Relaxed structures: Pd2SeS3

Films of Pd2SeS3 with (100) faces were cut to different thicknesses. Each has the bulk's composition, and bare surfaces. Indices refer to the conventional cell of the ordered crystal (P21). The in-plane lattice was held at the bulk's, and all atoms relaxed.

Pd2SeS3 (P21), relaxed in r2SCAN (our DFT code):
{"group": "P2_1", "cell": {"a": 5.65, "b": 5.541, "c": 8.009, "beta": 90.07}, "sites": [["Pd", "2a", 0.2423, 0.9871, 0.9992], ["Pd", "2a", 0.2498, 0.5089, 0.5004], ["S", "2a", 0.1355, 0.5985, 0.0837], ["S", "2a", 0.1381, 0.1157, 0.4254], ["S", "2a", 0.3621, 0.9025, 0.5736], ["Se", "2a", 0.3624, 0.3873, 0.9066]]}

Pd2SeS3 (P21), relaxed in PBEsol (our DFT code):
{"group": "P2_1", "cell": {"a": 5.624, "b": 5.532, "c": 7.453, "beta": 90.58}, "sites": [["Pd", "2a", 0.2416, 0.9879, 0.9988], ["Pd", "2a", 0.2498, 0.5072, 0.5014], ["S", "2a", 0.1356, 0.6022, 0.0894], ["S", "2a", 0.1367, 0.1155, 0.4206], ["S", "2a", 0.3635, 0.9002, 0.5778], ["Se", "2a", 0.3622, 0.3871, 0.9007]]}

Pd2SeS3 (P21), relaxed in HSE06 (our DFT code) (doubtful: it relaxed to a cell whose proportions differ from the given one's by over 8%):
{"group": "P2_1", "cell": {"a": 5.607, "b": 5.495, "c": 8.937, "beta": 90.37}, "sites": [["Pd", "2a", 0.2426, 0.0146, 0.0008], ["Pd", "2a", 0.2499, 0.4892, 0.4997], ["S", "2a", 0.1356, 0.4045, 0.9248], ["S", "2a", 0.139, 0.8828, 0.5669], ["S", "2a", 0.3612, 0.0952, 0.4333], ["Se", "2a", 0.3627, 0.6137, 0.0845]]}

Pd2SeS3 (P21), relaxed in rev-vdW-DF2 (CP2K) (doubtful: it relaxed to a cell whose proportions differ from the given one's by over 8%):
{"group": "P2_1", "cell": {"a": 5.734, "b": 5.639, "c": 7.335, "beta": 91.04}, "sites": [["Pd", "2a", 0.241, 0.9888, 0.9985], ["Pd", "2a", 0.2497, 0.5061, 0.5004], ["S", "2a", 0.1373, 0.6025, 0.0949], ["S", "2a", 0.138, 0.1119, 0.4166], ["S", "2a", 0.362, 0.9008, 0.5813], ["Se", "2a", 0.3599, 0.3898, 0.8966]]}

The (100) surface of Pd2SeS3 (P21), 5.8 Å film, relaxed in r2SCAN (our DFT code):
12
Lattice="5.5427 0 0 0 8.0104 0 0 0 17.1622" pbc="T T F"
Se 4.852 1.048 6.387
S 2.089 2.855 6.533
Pd 2.744 0.849 7.538
Pd 0.007 3.12 7.483
S 3.444 4.03 7.612
S 0.72 7.828 7.628
S 3.492 0.05 9.534
S 0.673 3.847 9.551
Pd 5.516 7.028 9.624
Pd 2.779 4.758 9.68
S 4.86 5.023 10.63
Se 2.081 6.83 10.775

The (100) surface of Pd2SeS3 (P21), 5.8 Å film, relaxed in PBEsol (our DFT code):
12
Lattice="5.5306 0 0 0 7.452 0 0 0 17.1622" pbc="T T F"
Se 4.835 0.912 6.328
S 2.074 2.723 6.474
Pd 0.012 2.953 7.433
Pd 2.739 0.743 7.475
S 3.445 3.834 7.625
S 0.721 7.198 7.645
S 3.486 0.131 9.518
S 0.68 3.495 9.537
Pd 2.777 4.376 9.73
Pd 5.504 6.586 9.687
S 4.839 4.606 10.689
Se 2.07 6.416 10.834

The (100) surface of Pd2SeS3 (P21), 5.8 Å film, relaxed in HSE06 (our DFT code):
12
Lattice="5.4963 0 0 0 8.9387 0 0 0 17.1622" pbc="T T F"
Se 4.812 1.322 6.575
S 2.076 3.017 6.724
Pd 0.003 3.397 7.625
S 3.417 4.314 7.64
Pd 2.718 1.016 7.698
S 0.714 8.91 7.652
S 0.669 4.477 9.522
Pd 2.752 5.394 9.538
Pd 5.466 7.775 9.464
S 3.462 8.819 9.51
S 4.824 5.773 10.438
Se 2.064 7.468 10.587

The (100) surface of Pd2SeS3 (P21), 5.8 Å film, relaxed in rev-vdW-DF2 (CP2K):
12
Lattice="5.6373 0 0 0 7.3397 0 0 0 17.1622" pbc="T T F"
Se 4.932 0.855 6.253
S 2.115 2.729 6.412
Pd 2.793 0.704 7.424
Pd 0.011 2.948 7.381
S 3.504 3.844 7.6
S 0.739 7.026 7.623
S 3.557 0.192 9.54
S 0.686 3.374 9.562
Pd 5.612 6.514 9.738
Pd 2.829 4.27 9.781
S 4.933 4.489 10.751
Se 2.113 6.363 10.909

The (100) surface of Pd2SeS3 (P21), 11.5 Å film, relaxed in r2SCAN (our DFT code):
24
Lattice="5.5427 0 0 0 8.0104 0 0 0 22.9274" pbc="T T F"
Se 4.845 1.062 6.286
S 2.073 2.984 6.47
Pd 2.688 0.843 7.288
Pd 5.5 3.208 7.327
S 3.376 4.065 7.735
S 0.634 7.873 7.68
S 3.429 0.592 9.446
S 0.652 3.32 9.512
Pd 0.025 7.994 9.948
Pd 2.818 3.882 10.029
S 4.994 4.508 10.702
Se 2.221 7.197 10.671
S 2.223 3.304 12.225
Se 4.993 0.614 12.256
Pd 0.047 3.929 12.898
Pd 2.797 7.827 12.98
S 3.423 4.492 13.416
S 0.658 7.22 13.482
S 0.605 3.746 15.192
S 3.405 7.949 15.248
Pd 2.729 4.604 15.601
Pd 5.459 6.968 15.639
S 4.845 4.827 16.457
Se 2.074 6.749 16.641

The (100) surface of Pd2SeS3 (P21), 11.5 Å film, relaxed in PBEsol (our DFT code):
24
Lattice="5.5306 0 0 0 7.452 0 0 0 22.9274" pbc="T T F"
Se 4.826 0.935 6.311
S 2.056 2.817 6.501
Pd 2.672 0.69 7.291
Pd 5.481 3.066 7.341
S 0.632 7.183 7.707
S 3.369 3.905 7.76
S 3.434 0.519 9.43
S 0.666 3.122 9.499
Pd 0.028 7.361 9.949
Pd 2.818 3.695 10.035
S 4.987 4.26 10.733
Se 2.215 6.618 10.712
Se 4.98 0.649 12.215
S 2.222 3.007 12.194
Pd 0.053 3.572 12.892
Pd 2.793 7.358 12.978
S 3.431 4.145 13.429
S 0.669 6.748 13.497
S 3.397 0.084 15.221
S 0.603 3.362 15.167
Pd 2.715 4.201 15.586
Pd 5.437 6.577 15.636
S 4.821 4.45 16.426
Se 2.061 6.332 16.616

The (100) surface of Pd2SeS3 (P21), 11.5 Å film, relaxed in HSE06 (our DFT code):
24
Lattice="5.4963 0 0 0 8.9387 0 0 0 22.9274" pbc="T T F"
Se 4.817 1.293 6.349
S 2.059 3.16 6.53
Pd 2.677 1.051 7.359
Pd 5.456 3.413 7.39
S 0.632 0.086 7.721
S 3.344 4.258 7.777
S 3.401 0.735 9.517
S 0.634 3.605 9.579
Pd 0.028 0.094 9.976
Pd 2.782 4.196 10.053
Se 2.21 8.182 10.625
S 4.938 4.888 10.661
Se 4.958 0.535 12.303
S 2.189 3.828 12.266
Pd 0.034 4.521 12.875
Pd 2.776 8.622 12.951
S 3.382 5.112 13.348
S 0.653 7.982 13.41
S 0.596 4.459 15.151
S 3.38 8.631 15.207
Pd 2.708 5.303 15.537
Pd 5.425 7.665 15.568
S 4.807 5.557 16.397
Se 2.068 7.424 16.579

The (100) surface of Pd2SeS3 (P21), 11.5 Å film, relaxed in rev-vdW-DF2 (CP2K):
24
Lattice="5.6373 0 0 0 7.3397 0 0 0 22.9274" pbc="T T F"
Se 4.92 0.903 6.209
S 2.098 2.827 6.42
Pd 2.718 0.63 7.197
Pd 5.582 3.108 7.251
S 0.634 6.997 7.626
S 3.415 3.952 7.683
S 3.503 0.56 9.393
S 0.67 3.066 9.46
Pd 0.031 7.249 9.915
Pd 2.874 3.646 10.011
S 5.102 4.233 10.712
Se 2.277 6.496 10.685
Se 5.096 0.662 12.242
S 2.284 2.924 12.215
Pd 0.055 3.511 12.917
Pd 2.849 7.248 13.012
S 3.488 4.092 13.467
S 0.684 6.598 13.534
S 0.597 3.205 15.245
S 3.452 0.161 15.302
Pd 2.763 4.05 15.676
Pd 5.537 6.527 15.73
S 4.917 4.33 16.507
Se 2.102 6.254 16.718

The (100) surface of Pd2SeS3 (P21), 17.3 Å film, relaxed in r2SCAN (our DFT code):
36
Lattice="5.5427 0 0 0 8.0104 0 0 0 28.6925" pbc="T T F"
Se 4.818 1.076 6.36
S 2.054 2.989 6.583
Pd 2.666 0.84 7.372
Pd 5.49 3.181 7.466
S 0.614 7.833 7.692
S 3.369 4.067 7.833
S 3.407 0.479 9.504
S 0.646 3.363 9.638
Pd 0.001 7.825 9.954
Pd 2.813 3.982 10.121
Se 2.193 7.031 10.677
S 4.992 4.615 10.777
Se 4.984 0.465 12.242
S 2.231 3.409 12.315
Pd 2.765 7.773 12.949
Pd 0.046 3.982 12.951
S 3.41 4.537 13.618
S 0.614 7.174 13.639
S 3.385 0.571 15.053
S 0.639 3.208 15.074
Pd 2.817 3.763 15.741
Pd 5.536 7.983 15.743
S 5.003 4.336 16.378
Se 2.213 7.28 16.451
S 2.221 3.13 17.915
Se 4.965 0.714 18.015
Pd 0.041 3.763 18.571
Pd 2.772 7.931 18.738
S 3.417 4.382 19.054
S 0.636 7.266 19.189
S 0.598 3.678 20.859
S 3.385 7.922 21.001
Pd 2.718 4.564 21.227
Pd 5.438 6.905 21.321
S 4.825 4.756 22.109
Se 2.047 6.669 22.332

The (100) surface of Pd2SeS3 (P21), 17.3 Å film, relaxed in PBEsol (our DFT code):
36
Lattice="5.5306 0 0 0 7.452 0 0 0 28.6925" pbc="T T F"
Se 4.798 0.941 6.393
S 2.034 2.825 6.616
Pd 2.647 0.687 7.38
Pd 5.467 3.041 7.481
S 0.608 7.149 7.741
S 3.357 3.9 7.868
S 3.416 0.46 9.505
S 0.659 3.127 9.633
Pd 5.525 7.208 9.98
Pd 2.808 3.771 10.141
Se 2.19 6.492 10.717
S 4.986 4.35 10.801
Se 4.969 0.484 12.24
S 2.221 3.133 12.315
Pd 0.053 3.72 12.96
Pd 2.768 7.219 12.968
S 3.41 4.253 13.618
S 0.624 6.64 13.638
S 3.39 0.566 15.055
S 0.645 2.952 15.074
Pd 2.819 3.485 15.732
Pd 0.003 7.438 15.724
S 4.986 4.072 16.378
Se 2.203 6.721 16.452
S 2.221 2.855 17.891
Se 4.955 0.713 17.976
Pd 0.043 3.434 18.552
Pd 2.76 7.449 18.713
S 3.424 4.079 19.059
S 0.651 6.746 19.187
S 0.592 3.305 20.824
S 3.373 0.056 20.952
Pd 2.702 4.165 21.211
Pd 5.412 6.518 21.313
S 4.8 4.38 22.077
Se 2.032 6.265 22.299

The (100) surface of Pd2SeS3 (P21), 17.3 Å film, relaxed in HSE06 (our DFT code):
36
Lattice="5.4963 0 0 0 8.9387 0 0 0 28.6925" pbc="T T F"
Se 4.796 1.315 6.455
S 2.045 3.163 6.672
Pd 2.662 1.047 7.472
Pd 5.448 3.405 7.548
S 0.621 0.035 7.744
S 3.341 4.284 7.886
S 3.384 0.556 9.583
S 0.628 3.709 9.713
Pd 0.019 8.845 9.994
Pd 2.785 4.314 10.157
Se 2.189 7.981 10.679
S 4.936 5.021 10.782
Se 4.946 0.45 12.276
S 2.191 3.856 12.341
Pd 0.02 4.417 12.959
Pd 2.738 8.699 12.955
S 3.362 4.995 13.626
S 0.607 8.072 13.645
S 3.355 0.571 15.048
S 0.614 3.648 15.066
Pd 2.768 4.226 15.734
Pd 5.486 8.883 15.737
S 4.939 4.786 16.352
Se 2.198 8.193 16.417
S 2.188 3.621 17.91
Se 4.937 0.662 18.014
Pd 0.037 4.329 18.535
Pd 2.767 8.736 18.699
S 3.376 4.934 18.979
S 0.635 8.087 19.109
S 0.592 4.359 20.806
S 3.369 8.608 20.948
Pd 2.7 5.238 21.145
Pd 5.41 7.596 21.221
S 4.793 5.479 22.02
Se 2.048 7.327 22.238

The (100) surface of Pd2SeS3 (P21), 17.3 Å film, relaxed in rev-vdW-DF2 (CP2K):
36
Lattice="5.6373 0 0 0 7.3397 0 0 0 28.6925" pbc="T T F"
Se 4.895 0.926 6.226
S 2.075 2.855 6.473
Pd 2.693 0.64 7.212
Pd 5.564 3.106 7.322
S 0.608 6.991 7.612
S 3.399 3.96 7.739
S 3.482 0.552 9.402
S 0.662 3.065 9.528
Pd 5.636 7.18 9.898
Pd 2.864 3.693 10.066
Se 2.249 6.438 10.638
S 5.096 4.291 10.733
Se 5.075 0.571 12.217
S 2.277 3.028 12.285
Pd 0.054 3.631 12.936
Pd 2.821 7.169 12.948
S 3.468 4.205 13.578
S 0.636 6.527 13.589
S 3.454 0.569 15.103
S 0.65 2.892 15.115
Pd 0.002 7.267 15.745
Pd 2.873 3.465 15.756
S 5.095 4.069 16.407
Se 2.257 6.526 16.476
S 2.278 2.805 17.959
Se 5.068 0.658 18.054
Pd 0.046 3.404 18.627
Pd 2.817 7.256 18.794
S 3.481 4.031 19.164
S 0.663 6.544 19.29
S 0.58 3.136 20.953
S 3.426 0.105 21.081
Pd 2.746 3.991 21.37
Pd 5.511 6.457 21.481
S 4.894 4.241 22.22
Se 2.077 6.17 22.466
